Relaxed structures: Ta5TiC5Si

One point defect at a time was put into Ta5TiC5Si: C interstitial; H interstitial. The perfect cell has 36 atoms. Its lattice was held, and the atoms relaxed.

A neutral C interstitial in Ta5TiC5Si (Cm), 36-atom cell, relaxed in r2SCAN (doubtful: the result may have an error that comes from the set-up or the analysis):
37
Lattice="-5.2162 -4.6517 -0.041 -5.2162 4.6517 -0.041 3.7444 0 -9.4907" pbc="T T T"
Ta -6.816 -0.041 -9.07
Ta -1.6 -1.563 -9.029
Ta -1.605 1.524 -9.011
C -5.329 -1.568 -8.492
C -0.113 -0.036 -8.451
C -5.323 1.524 -8.502
Ta 1.26 -1.571 -7.68
Ta -3.956 -0.033 -7.721
Ta 1.245 1.524 -7.643
C -2.461 -1.577 -7.098
C -2.473 1.524 -7.085
C -2.461 4.624 -7.098
Ti -1.037 -3.128 -6.486
Ti -1.031 -0.027 -6.462
Ti -1.031 3.075 -6.462
C 0.333 -1.581 -5.703
C -4.883 -0.023 -5.744
C 0.327 1.524 -5.708
Ta -3.342 -1.585 -5.145
Ta 1.874 -0.019 -5.104
Ta -3.342 1.524 -5.149
C -2.015 -3.128 -4.445
C -1.994 -0.014 -4.415
C -1.994 3.061 -4.415
Ta -0.683 -1.603 -3.906
Ta -5.9 -0.001 -3.947
Ta -0.668 1.524 -3.852
Si -4.269 -1.39 -2.397
Si -4.354 1.524 -2.379
Si -4.269 4.437 -2.397
C -5.064 -3.128 -1.757
C -6.307 -3.128 -0.921
Ta -7.976 -1.644 -0.808
Ta -2.76 0.04 -0.767
Ta -8.045 1.524 -0.847
C -6.691 -0.015 -0.31
C -6.691 3.062 -0.31

A neutral C interstitial in Ta5TiC5Si (Cm), 36-atom cell, relaxed in PBEsol (doubtful: the result may have an error that comes from the set-up or the analysis):
37
Lattice="-5.1356 -4.6296 -0.1545 -5.1356 4.6296 -0.1545 3.4779 0 -9.2352" pbc="T T T"
Ta -6.788 -0.044 -9.097
Ta -1.652 -1.552 -8.942
Ta -1.679 1.517 -8.903
C -5.365 -1.566 -8.471
C -5.358 1.517 -8.463
C -0.23 -0.03 -8.316
Ta -4.019 -0.031 -7.695
Ta -4.019 3.064 -7.695
Ta 1.097 1.517 -7.508
C -2.562 -1.572 -7.036
C -2.585 1.517 -6.999
C -2.562 4.606 -7.036
Ti -1.186 -3.113 -6.368
Ti -1.18 -0.02 -6.335
Ti -1.18 3.053 -6.335
C -5.008 -0.021 -5.723
C 0.128 -1.575 -5.568
C 0.127 1.517 -5.574
Ta -3.508 -1.572 -5.133
Ta -3.513 1.517 -5.113
Ta 1.628 -0.025 -4.978
C -2.218 -3.113 -4.353
C -2.179 -0.014 -4.347
C -2.179 3.047 -4.347
Ta -6.056 -0.007 -3.905
Ta -0.921 -1.589 -3.751
Ta -0.887 1.517 -3.67
Si -4.243 -1.351 -2.466
Si -4.243 4.384 -2.466
Si -4.38 1.517 -2.392
C -4.888 -3.113 -1.77
Ta -7.764 -1.602 -1.075
Ta -7.79 1.517 -1.081
C -6.196 -3.113 -1.041
Ta -2.628 0.005 -0.921
C -6.471 -0.017 -0.512
C -6.471 3.05 -0.512

A neutral H interstitial in Ta5TiC5Si (Cm), 36-atom cell, relaxed in r2SCAN:
37
Lattice="-5.2162 -4.6517 -0.041 -5.2162 4.6517 -0.041 3.7444 0 -9.4907" pbc="T T T"
Ta -1.512 -1.557 -9.074
Ta -6.728 0.006 -9.114
Ta -1.497 1.551 -9.078
C -5.213 -1.547 -8.576
C -5.21 1.551 -8.577
C 0.003 -0.004 -8.535
Ta -3.855 -3.101 -7.781
Ta -3.855 0.002 -7.782
Ta -3.855 3.099 -7.782
C -7.586 0.003 -7.188
C -2.37 -1.553 -7.147
C -2.384 1.551 -7.133
Ti -0.919 -3.101 -6.522
Ti -0.924 -0.001 -6.539
Ti -0.924 3.102 -6.539
C 0.425 -1.547 -5.758
C -4.791 -0.004 -5.799
C 0.424 1.551 -5.759
Ta -3.247 -1.548 -5.223
Ta 1.969 -0.002 -5.182
Ta -3.257 1.551 -5.247
C -1.906 -3.101 -4.505
C -1.922 0.005 -4.487
C -1.922 3.096 -4.487
Ta -0.592 -1.547 -3.95
Ta -5.809 -0.003 -3.991
Ta -0.599 1.551 -3.964
Si -4.265 -4.598 -2.422
Si -4.265 -1.604 -2.422
Si -4.532 1.551 -2.258
H -2.806 1.551 -2.315
Ta -7.91 -1.558 -0.923
Ta -2.694 0.008 -0.882
Ta -7.888 1.551 -0.915
C -6.6 -0.017 -0.354
C -6.6 3.118 -0.354
C -6.593 -3.101 -0.325

A neutral H interstitial in Ta5TiC5Si (Cm), 36-atom cell, relaxed in PBEsol:
37
Lattice="-5.1356 -4.6296 -0.1545 -5.1356 4.6296 -0.1545 3.4779 0 -9.2352" pbc="T T T"
Ta -6.728 0.002 -9.11
Ta -1.593 -1.545 -8.955
Ta -1.585 1.543 -8.949
C -5.262 -1.543 -8.552
C -5.257 1.543 -8.556
C -0.126 0 -8.397
Ta -3.943 0.002 -7.75
Ta -3.943 3.084 -7.75
Ta -3.942 -3.086 -7.745
C -7.629 0.002 -7.216
C -2.493 -1.545 -7.062
C -2.503 1.543 -7.047
Ti -1.087 -3.086 -6.395
Ti -1.089 0.005 -6.402
Ti -1.089 3.081 -6.402
C -4.922 -0.002 -5.771
C 0.214 -1.541 -5.616
C 0.22 1.543 -5.623
Ta -3.424 -1.541 -5.183
Ta -3.433 1.543 -5.192
Ta 1.712 -0.002 -5.029
C -2.107 -3.086 -4.415
C -2.116 0.006 -4.411
C -2.116 3.081 -4.411
Ta -5.973 -0.004 -3.953
Ta -0.837 -1.539 -3.799
Ta -0.829 1.543 -3.798
Si -4.263 -4.583 -2.465
Si -4.263 -1.59 -2.465
Si -4.49 1.543 -2.357
H -2.571 1.543 -2.411
Ta -7.656 -1.56 -1.174
Ta -7.632 1.543 -1.171
Ta -2.52 0.016 -1.02
C -6.379 -3.086 -0.495
C -6.39 -0.015 -0.533
C -6.39 3.102 -0.533
